Relaxed structures: Hf3TiO8

In Hf3TiO8, every Ti atom was replaced by Zr or Sn. Each began in the structure of Hf3TiO8, and the atoms and the lattice relaxed within its symmetry.

Hf3TiO8 (Pmm2), unstable to distortion according to a learned potential, relaxed in PBE (VASP):
{"group": "Pmm2", "cell": {"a": 3.531, "b": 7.133, "c": 5.258}, "sites": [["Hf", "1b", 0, 0.5, 0.9894], ["Hf", "2h", 0.5, 0.2527, 0.4972], ["O", "1c", 0.5, 0, 0.3334], ["O", "1c", 0.5, 0, 0.8493], ["O", "1d", 0.5, 0.5, 0.2908], ["O", "1d", 0.5, 0.5, 0.7938], ["O", "2g", 0, 0.2412, 0.1798], ["O", "2g", 0, 0.2529, 0.688], ["Ti", "1a", 0, 0, 0.0134]]}

Hf3ZrO8 (Pmm2), relaxed in PBE (VASP):
{"group": "Pmm2", "cell": {"a": 3.598, "b": 7.193, "c": 5.241}, "sites": [["Hf", "1b", 0, 0.5, 0.9986], ["Hf", "2h", 0.5, 0.251, 0.5], ["O", "1c", 0.5, 0, 0.3076], ["O", "1c", 0.5, 0, 0.8031], ["O", "1d", 0.5, 0.5, 0.3053], ["O", "1d", 0.5, 0.5, 0.8057], ["O", "2g", 0, 0.2515, 0.1956], ["O", "2g", 0, 0.2527, 0.6936], ["Zr", "1a", 0, 0, 0.0012]]}

Hf3SnO8 (Pmm2), unstable to distortion according to a learned potential, relaxed in PBE (VASP):
{"group": "Pmm2", "cell": {"a": 3.572, "b": 7.239, "c": 5.313}, "sites": [["Hf", "1b", 0, 0.5, 0.9923], ["Hf", "2h", 0.5, 0.2538, 0.4989], ["O", "1c", 0.5, 0, 0.3258], ["O", "1c", 0.5, 0, 0.815], ["O", "1d", 0.5, 0.5, 0.3029], ["O", "1d", 0.5, 0.5, 0.805], ["O", "2g", 0, 0.2505, 0.1886], ["O", "2g", 0, 0.2597, 0.6855], ["Sn", "1a", 0, 0, 0.0129]]}

Hf3ZrO8 (Pmm2), held on the lattice of Hf3TiO8, relaxed in PBE (VASP):
{"group": "Pmm2", "cell": {"a": 3.531, "b": 7.133, "c": 5.258}, "sites": [["Hf", "1b", 0, 0.5, 0.9998], ["Hf", "2h", 0.5, 0.2508, 0.4991], ["O", "1c", 0.5, 0, 0.3054], ["O", "1c", 0.5, 0, 0.7998], ["O", "1d", 0.5, 0.5, 0.3032], ["O", "1d", 0.5, 0.5, 0.8029], ["O", "2g", 0, 0.2514, 0.1978], ["O", "2g", 0, 0.2523, 0.6967], ["Zr", "1a", 0, 0, 0.0016]]}
